Trigonal ZnMoN2 from first principles

This crystal was derived from ZnMoN2 (P63/mmc) by rearranging the Zn and Mo atoms into a pattern of space group P3m1.

Method
Structure relaxed by r2SCAN in our DFT code. Also run on that structure: the hybrid HISS (our DFT code). Relaxed separately: PBEsol (our DFT code).

Computing times, on virtual CPUs of a shared AMD EPYC server
Method | k-points | One run
r2SCAN (our DFT code) | 13×13×2 | 1.7 min on 1 CPU
r2SCAN (VASP) | 13×13×2 | not given
PBEsol (our DFT code) | 13×13×2 | 62 s on 1 CPU
LAK (VASP) | 13×13×2 | not given
SCAN+rVV10 (VASP) | 13×13×2 | not given
HISS (our DFT code) | 12×12×2 | 1.9 min on 8 CPUs
One run is the wall time to compute the 16-atom cell from scratch, at fixed geometry with those k-points, plus any analysis of its bands, orbitals and charges, which differs between methods.

A machine-learned potential finds that this structure, once disturbed, distorts and gains at least 95 meV per atom. HISS tends to make a metal's bands too wide and its moments too large, so a GGA is often nearer to measurement. HISS is a doubly range-separated hybrid on PBE, with exact exchange only at middle range. The density of states is a broadened average over interpolated bands, and can be 20% or more from the value at the Fermi level itself.

Properties
Property | Method and value
Formation energy (eV/atom) | r2SCAN gives 0.051, PBEsol gives 0.021
Volume per atom (Å³) | r2SCAN gives 10.06, PBEsol gives 9.84
Density of states within 0.4 eV of E_F (states/eV per atom) | r2SCAN gives 0.47, HISS gives 0.29, PBEsol gives 0.49

It has no band gap in r2SCAN, and the states at the Fermi level are mainly N p and Mo d. It has none in HISS either. The machine-learned potential SevenNet-0 disagrees on the volume per atom, giving 10.92 Å³.

Stability
At 0 K, the machine-learned potential SevenNet-0 finds it unstable, with imaginary vibration at the zone centre (down to 126i cm⁻¹). In r2SCAN another ordering, of space group P63/mmc, lies 466 meV/atom lower.

Structure
The crystal is trigonal, P3m1 (No. 156), with a = 2.904 Å, c = 22.034 Å. Its sites are N 1b (1/3, 2/3, 0.3086), 1b (1/3, 2/3, 0.8182), 1c (2/3, 1/3, 0.1892), 1c (2/3, 1/3, 0.6834), 1c (2/3, 1/3, 0.0636), 1c (2/3, 1/3, 0.5644), 1b (1/3, 2/3, 0.4421), 1b (1/3, 2/3, 0.9367); Zn 1a (0, 0, 0.0125), 1a (0, 0, 0.2460), 1b (1/3, 2/3, 0.1278), 1c (2/3, 1/3, 0.3572); Mo 1a (0, 0, 0.4935), 1a (0, 0, 0.7533), 1b (1/3, 2/3, 0.6233), 1c (2/3, 1/3, 0.8801).